Relaxed structures: Ba2MgWO6

In Ba2MgWO6, a fraction x of the Ba atoms was replaced by Sr. Every composition used one cell of 10 atoms with 2 of these sites, and the atoms and the lattice relaxed.

BaSrMgWO6 (F-43m), relaxed in PBE (GPAW):
{"group": "F-43m", "cell": {"a": 8.095}, "sites": [["Ba", "4d", 0.25, 0.25, 0.75], ["Mg", "4b", 0, 0, 0.5], ["O", "24f", 0, 0, 0.2396], ["Sr", "4c", 0.25, 0.25, 0.25], ["W", "4a", 0, 0, 0]]}
